Relaxed structures: SnGe3SeTe3

Biaxial strain was applied to SnGe3SeTe3 in the (001) plane. Positive strain is tensile. Indices refer to the conventional cell of the ordered crystal (Cm). The atoms and the rest of the lattice relaxed, so that the only stress is the imposed one.

SnGe3SeTe3 (Cm), -2% biaxial strain in the (001) plane, relaxed in PBE (GPAW):
{"group": "Cm", "cell": {"a": 13.92, "b": 4.147, "c": 7.793, "beta": 102.37}, "sites": [["Ge", "2a", 0.0111, 0.5, 0.4683], ["Ge", "2a", 0.2482, 0.5, 0.2429], ["Ge", "2a", 0.4995, 0.5, 0.9876], ["Se", "2a", 0.1185, 0, 0.3844], ["Sn", "2a", 0.2474, 0, 0.7172], ["Te", "2a", 0.1198, 0.5, 0.9095], ["Te", "2a", 0.3685, 0, 0.1525], ["Te", "2a", 0.387, 0.5, 0.6376]]}

SnGe3SeTe3 (Cm), -1% biaxial strain in the (001) plane, relaxed in PBE (GPAW):
{"group": "Cm", "cell": {"a": 14.062, "b": 4.189, "c": 7.715, "beta": 102.16}, "sites": [["Ge", "2a", 0.0008, 0, 0.9886], ["Ge", "2a", 0.0116, 0.5, 0.47], ["Ge", "2a", 0.2491, 0.5, 0.2414], ["Se", "2a", 0.1172, 0, 0.3854], ["Sn", "2a", 0.2484, 0, 0.7192], ["Te", "2a", 0.1188, 0.5, 0.9065], ["Te", "2a", 0.3679, 0, 0.1511], ["Te", "2a", 0.3861, 0.5, 0.6378]]}

SnGe3SeTe3 (Cm), +1% biaxial strain in the (001) plane, relaxed in PBE (GPAW):
{"group": "Cm", "cell": {"a": 14.346, "b": 4.274, "c": 7.605, "beta": 102.03}, "sites": [["Ge", "2a", 0.0042, 0, 0.991], ["Ge", "2a", 0.0126, 0.5, 0.4727], ["Ge", "2a", 0.2522, 0.5, 0.2398], ["Se", "2a", 0.1134, 0, 0.3861], ["Sn", "2a", 0.2501, 0, 0.7211], ["Te", "2a", 0.1173, 0.5, 0.9026], ["Te", "2a", 0.3665, 0, 0.1484], ["Te", "2a", 0.3837, 0.5, 0.6382]]}

SnGe3SeTe3 (Cm), +2% biaxial strain in the (001) plane, relaxed in PBE (GPAW):
{"group": "Cm", "cell": {"a": 14.488, "b": 4.316, "c": 7.543, "beta": 101.98}, "sites": [["Ge", "2a", 0.2455, 0, 0.7599], ["Ge", "2a", 0.4868, 0, 0.5257], ["Ge", "2a", 0.4935, 0.5, 0.0064], ["Se", "2a", 0.3893, 0.5, 0.6151], ["Sn", "2a", 0.2488, 0.5, 0.278], ["Te", "2a", 0.118, 0, 0.3623], ["Te", "2a", 0.1345, 0.5, 0.8534], ["Te", "2a", 0.3837, 0, 0.0993]]}

SnGe3SeTe3 (Cm), +2% biaxial strain in the (001) plane, other dimensions held, relaxed in PBE (GPAW):
{"group": "Cm", "cell": {"a": 14.488, "b": 4.316, "c": 7.663, "beta": 102.28}, "sites": [["Ge", "2a", 0.0053, 0, 0.9891], ["Ge", "2a", 0.0128, 0.5, 0.4722], ["Ge", "2a", 0.254, 0.5, 0.2378], ["Se", "2a", 0.1118, 0, 0.3884], ["Sn", "2a", 0.2502, 0, 0.7201], ["Te", "2a", 0.1172, 0.5, 0.9036], ["Te", "2a", 0.3664, 0, 0.149], ["Te", "2a", 0.3824, 0.5, 0.6399]]}
